Orthorhombic MoSnS2Te2 from first principles

This crystal was derived from ReSnS2Te2 (Imm2; itself made from ReSTe by substitution) by replacing Re by Mo.

How was it computed?
VASP relaxed the cell in PBEsol, with PBE PAW potentials (S, Mo_sv, Sn_d, Te), a 450 eV cutoff, Gaussian smearing of 0.1 eV. A copy was also relaxed with the machine-learned potential SevenNet-l3i5 and LAK (VASP).

Computing times, on virtual CPUs of a shared server
Method | k-points | One run
PBEsol (VASP) | 6×6×6 | 3 min on 4 CPUs
LAK (VASP) | 6×6×6 | 2.6 min on 12 CPUs
SevenNet-l3i5 | n/a | under 1 s on 1 CPU
One run is the wall time to compute the 12-atom cell from scratch, at fixed geometry with those k-points, plus any analysis of its bands, orbitals and charges, which differs between methods.

The density of states is a broadened average over interpolated bands, and can be 20% or more from the value at the Fermi level itself. The formation energy's elemental references include the S8 molecule.

Where are the atoms?
The crystal is orthorhombic (Imm2). Its primitive cell in POSCAR format:
MoSnS2Te2
1.0
5.6479 -4.1492 -3.5002
5.6479 4.1492 3.5002
-5.6479 -4.1492 3.5002
S Sn Te Mo
4 2 4 2
Direct
0.122 0.8905 0.2315
0.0894 0.344 0.2546
0.0894 0.8347 0.7454
0.659 0.8905 0.7685
0.9028 0.125 0.7778
0.3472 0.125 0.2222
0.0997 0.3759 0.7238
0.6373 0.4357 0.7983
0.6373 0.839 0.2017
0.6521 0.3759 0.2762
0.8819 0.6911 0.8092
0.8819 0.0727 0.1908

What does the calculation predict?
Property | PBEsol | SevenNet-l3i5 | LAK
Formation energy (eV/atom) | −0.319 | −0.367 | n/a
Volume per atom (Å³) | 27.34 | 28.59 | 30.56
Bulk modulus (GPa) | n/a | 16 | n/a
Density of states within 0.4 eV of E_F (states/eV per atom) | 0.52 | n/a | 0.37

It has no band gap in PBEsol, and the states at the Fermi level are mainly Mo d and Te p.

What is known of its stability?
At 0 K, SevenNet-l3i5 finds no imaginary vibration at the zone centre.